Trigonal Mg2Hg2ZnSe5 from first principles

This crystal was derived from Mg2Hg2ZnTe5 (R3m; itself made from HgTe by substitution) by replacing Te by Se.

The geometry is from r2SCAN (our DFT code, 500 eV cutoff) under symmetry constraints. Single-point runs followed with the hybrid HSE06 (our DFT code).

Computing times, on virtual CPUs of a shared AMD EPYC server
Method | k-points | One run
r2SCAN (our DFT code) | 8×8×8 | 2.8 min on 2 CPUs
r2SCAN+D4 (our DFT code) | 8×8×8 | 2.1 min on 1 CPU
HLE17 (VASP) | 8×8×8 | not given
HSE06 (our DFT code) | 4×4×4 | 69 s on 4 CPUs
DD-r2SCANH (our DFT code) | 4×4×4 | 1.8 min on 4 CPUs
One run is the wall time to compute the 10-atom cell from scratch, at fixed geometry with those k-points, plus any analysis of its bands, orbitals and charges, which differs between methods. One run of DD-r2SCANH (our DFT code) leaves out the run for its permittivity.

Spin-orbit coupling is left out of the properties listed below, though the crystal holds Hg. For the thermal conductivity, force constants were fitted to randomly displaced supercells, with k-meshes of their own, for the phonons' Boltzmann equation with three-phonon, four-phonon and isotope scattering. The crystal is perfect, ordered and at its 0 K volume, and conduction and scattering by electrons are left out. With r2SCAN or PBEsol, half of about 90 measured crystals came within a fifth and nine in ten within a factor of 2, not counting the softest and most anharmonic, for which no value is given. Heat that tunnels between modes is added, by Wigner's formula. A random alloy can conduct several times less than an ordered one, and tens of times less if its masses differ widely. A learned potential lacks long-range dipole forces, and is typically 10 to 25% from DFT.

data_Mg2Hg2ZnSe5
_symmetry_space_group_name_H-M 'R3m'
_symmetry_Int_Tables_number 160
_cell_length_a 4.237
_cell_length_b 4.237
_cell_length_c 51.74
_cell_angle_alpha 90
_cell_angle_beta 90
_cell_angle_gamma 120
loop_
_atom_site_label
_atom_site_fract_x
_atom_site_fract_y
_atom_site_fract_z
Mg1 0 0 0.9989
Mg2 0 0 0.8018
Zn1 0 0 0.1988
Se1 0 0 0.0487
Se2 0 0 0.4532
Se3 0 0 0.8518
Se4 0 0 0.2461
Se5 0 0 0.6503
Hg1 0 0 0.4017
Hg2 0 0 0.5988

At 0 K, r2SCAN finds no imaginary vibration at the zone centre.

Method | Band gap (eV) | Formation energy (eV/atom) | Volume per atom (Å³) | Mean lattice thermal conductivity at 300 K (W/(m K))
r2SCAN | 0.69 | −0.834 | 26.81 | 1.55
HSE06 | 1.17 | n/a | n/a | n/a

In r2SCAN the gap is direct; the valence edge is mainly Se p; the conduction edge is mainly Hg s and Se s. With a new fit of force constants to other supercells, with denser k-meshes, and a denser mesh of phonons, r2SCAN gives a mean lattice thermal conductivity at 300 K of 1.81 W/(m K). PBEsol in our DFT code disagrees on the band gap, giving 0.23 eV.